Relaxed structures: TiAl2

Films of TiAl2 with (010) faces were cut to different thicknesses. Each has the bulk's composition, and bare surfaces. The in-plane lattice was held at the bulk's, and all atoms relaxed.

The (010) surface of TiAl2 (Cmmm), 6.0 Å film, relaxed in PBEsol (VASP):
6
Lattice="3.9725 0 0 0 3.9005 0 0 0 17.1659" pbc="T T F"
Al 1.986 0 6.484
Ti 0 1.95 6.754
Al 0 0 8.583
Al 1.986 1.95 8.583
Ti 0 1.95 10.412
Al 1.986 0 10.682

The (010) surface of TiAl2 (Cmmm), 6.0 Å film, relaxed in PBE (CP2K):
6
Lattice="4.0075 0 0 0 3.9292 0 0 0 17.1659" pbc="T T F"
Al 2.004 0 6.476
Ti 0 1.965 6.737
Al 0 0 8.583
Al 2.004 1.965 8.583
Ti 0 1.965 10.429
Al 2.004 0 10.69

The (010) surface of TiAl2 (Cmmm), 12.1 Å film, relaxed in PBEsol (VASP):
12
Lattice="3.9725 0 0 0 3.9005 0 0 0 23.1926" pbc="T T F"
Al 1.986 0 6.466
Ti 0 1.95 6.753
Al 0 0 8.565
Al 1.986 1.95 8.563
Ti 0 1.95 10.471
Al 1.986 0 10.657
Al 1.986 1.95 12.535
Ti 0 0 12.721
Al 1.986 0 14.63
Al 0 1.95 14.628
Ti 0 0 16.44
Al 1.986 1.95 16.727

The (010) surface of TiAl2 (Cmmm), 18.1 Å film, relaxed in PBEsol (VASP):
18
Lattice="3.9725 0 0 0 3.9005 0 0 0 29.2193" pbc="T T F"
Al 1.986 0 6.467
Ti 0 1.95 6.752
Al 0 0 8.566
Al 1.986 1.95 8.563
Ti 0 1.95 10.471
Al 1.986 0 10.657
Al 1.986 1.95 12.527
Ti 0 0 12.723
Al 1.986 0 14.61
Al 0 1.95 14.61
Ti 0 0 16.496
Al 1.986 1.95 16.692
Al 1.986 0 18.563
Ti 0 1.95 18.749
Al 0 0 20.653
Al 1.986 1.95 20.657
Ti 0 1.95 22.467
Al 1.986 0 22.752

The (010) surface of TiAl2 (Cmmm), 18.1 Å film, relaxed in PBE (CP2K):
18
Lattice="4.0075 0 0 0 3.9292 0 0 0 29.2193" pbc="T T F"
Al 2.004 0 6.413
Ti 0 1.965 6.693
Al 0 0 8.523
Al 2.004 1.965 8.517
Ti 0 1.965 10.438
Al 2.004 0 10.625
Al 2.004 1.965 12.513
Ti 0 0 12.713
Al 2.004 0 14.61
Al 0 1.965 14.61
Ti 0 0 16.506
Al 2.004 1.965 16.706
Al 2.004 0 18.594
Ti 0 1.965 18.781
Al 0 0 20.697
Al 2.004 1.965 20.702
Ti 0 1.965 22.526
Al 2.004 0 22.807
